Relaxed structures: Ir5Pt

In Ir5Pt, a fraction x of the Pt atoms was replaced by Ni. Every composition used one cell of 12 atoms with 2 of these sites, and the atoms and the lattice relaxed.

Ir5Pt (P4/mmm), relaxed in vdW-DF-cx (VASP):
{"group": "P4/mmm", "cell": {"a": 2.726, "c": 11.603}, "sites": [["Ir", "1a", 0, 0, 0], ["Ir", "2g", 0, 0, 0.3277], ["Ir", "2h", 0.5, 0.5, 0.1662], ["Pt", "1d", 0.5, 0.5, 0.5]]}

Ir5Pt (P4/mmm), relaxed in MS-B86bl (VASP):
{"group": "P4/mmm", "cell": {"a": 2.71, "c": 11.535}, "sites": [["Ir", "1a", 0, 0, 0], ["Ir", "2g", 0, 0, 0.3276], ["Ir", "2h", 0.5, 0.5, 0.1663], ["Pt", "1d", 0.5, 0.5, 0.5]]}

Ir5Pt (P4/mmm), relaxed in r2SCAN+rVV10 (our DFT code):
{"group": "P4/mmm", "cell": {"a": 2.718, "c": 11.575}, "sites": [["Ir", "1a", 0, 0, 0], ["Ir", "2g", 0, 0, 0.3272], ["Ir", "2h", 0.5, 0.5, 0.1663], ["Pt", "1d", 0.5, 0.5, 0.5]]}

Ir5Pt (P4/mmm), relaxed in HSE06 (our DFT code):
{"group": "P4/mmm", "cell": {"a": 2.712, "c": 11.567}, "sites": [["Ir", "1a", 0, 0, 0], ["Ir", "2g", 0, 0, 0.3263], ["Ir", "2h", 0.5, 0.5, 0.1665], ["Pt", "1d", 0.5, 0.5, 0.5]]}

Ir5Pt (P4/mmm), relaxed in HSE12s (our DFT code):
{"group": "P4/mmm", "cell": {"a": 2.704, "c": 11.534}, "sites": [["Ir", "1a", 0, 0, 0], ["Ir", "2g", 0, 0, 0.3263], ["Ir", "2h", 0.5, 0.5, 0.1664], ["Pt", "1d", 0.5, 0.5, 0.5]]}

Ir10NiPt (I4/mmm), relaxed in PBEsol (our DFT code):
{"group": "I4/mmm", "cell": {"a": 3.821, "c": 22.811}, "sites": [["Ir", "4d", 0, 0.5, 0.25], ["Ir", "4e", 0, 0, 0.1657], ["Ir", "4e", 0, 0, 0.3346], ["Ir", "8g", 0, 0.5, 0.0831], ["Ni", "2b", 0, 0, 0.5], ["Pt", "2a", 0, 0, 0]]}

Ir10NiPt (I4/mmm), relaxed in vdW-DF-cx (VASP):
{"group": "I4/mmm", "cell": {"a": 3.836, "c": 22.883}, "sites": [["Ir", "4d", 0, 0.5, 0.25], ["Ir", "4e", 0, 0, 0.1656], ["Ir", "4e", 0, 0, 0.3346], ["Ir", "8g", 0, 0.5, 0.0829], ["Ni", "2b", 0, 0, 0.5], ["Pt", "2a", 0, 0, 0]]}

Ir10NiPt (I4/mmm), relaxed in MS-B86bl (VASP):
{"group": "I4/mmm", "cell": {"a": 3.815, "c": 22.747}, "sites": [["Ir", "4d", 0, 0.5, 0.25], ["Ir", "4e", 0, 0, 0.1657], ["Ir", "4e", 0, 0, 0.3347], ["Ir", "8g", 0, 0.5, 0.083], ["Ni", "2b", 0, 0, 0.5], ["Pt", "2a", 0, 0, 0]]}

Ir10NiPt (I4/mmm), relaxed in r2SCAN+rVV10 (our DFT code):
{"group": "I4/mmm", "cell": {"a": 3.826, "c": 22.811}, "sites": [["Ir", "4d", 0, 0.5, 0.25], ["Ir", "4e", 0, 0, 0.1656], ["Ir", "4e", 0, 0, 0.3346], ["Ir", "8g", 0, 0.5, 0.083], ["Ni", "2b", 0, 0, 0.5], ["Pt", "2a", 0, 0, 0]]}

Ir10NiPt (I4/mmm), relaxed in HSE06 (our DFT code):
{"group": "I4/mmm", "cell": {"a": 3.825, "c": 22.681}, "sites": [["Ir", "4d", 0, 0.5, 0.25], ["Ir", "4e", 0, 0, 0.1653], ["Ir", "4e", 0, 0, 0.335], ["Ir", "8g", 0, 0.5, 0.0828], ["Ni", "2b", 0, 0, 0.5], ["Pt", "2a", 0, 0, 0]]}

Ir10NiPt (I4/mmm), relaxed in HSE12s (our DFT code):
{"group": "I4/mmm", "cell": {"a": 3.816, "c": 22.601}, "sites": [["Ir", "4d", 0, 0.5, 0.25], ["Ir", "4e", 0, 0, 0.1653], ["Ir", "4e", 0, 0, 0.335], ["Ir", "8g", 0, 0.5, 0.0827], ["Ni", "2b", 0, 0, 0.5], ["Pt", "2a", 0, 0, 0]]}

Ir5Ni (P4/mmm), relaxed in r2SCAN+rVV10 (our DFT code):
{"group": "P4/mmm", "cell": {"a": 2.703, "c": 11.079}, "sites": [["Ir", "1a", 0, 0, 0], ["Ir", "2g", 0, 0, 0.3448], ["Ir", "2h", 0.5, 0.5, 0.1741], ["Ni", "1d", 0.5, 0.5, 0.5]]}

Ir5Ni (P4/mmm), relaxed in HSE06 (our DFT code):
{"group": "P4/mmm", "cell": {"a": 2.698, "c": 11.054}, "sites": [["Ir", "1a", 0, 0, 0], ["Ir", "2g", 0, 0, 0.3441], ["Ir", "2h", 0.5, 0.5, 0.1743], ["Ni", "1d", 0.5, 0.5, 0.5]]}

Ir5Ni (P4/mmm), relaxed in HSE12s (our DFT code):
{"group": "P4/mmm", "cell": {"a": 2.69, "c": 11.023}, "sites": [["Ir", "1a", 0, 0, 0], ["Ir", "2g", 0, 0, 0.344], ["Ir", "2h", 0.5, 0.5, 0.1743], ["Ni", "1d", 0.5, 0.5, 0.5]]}
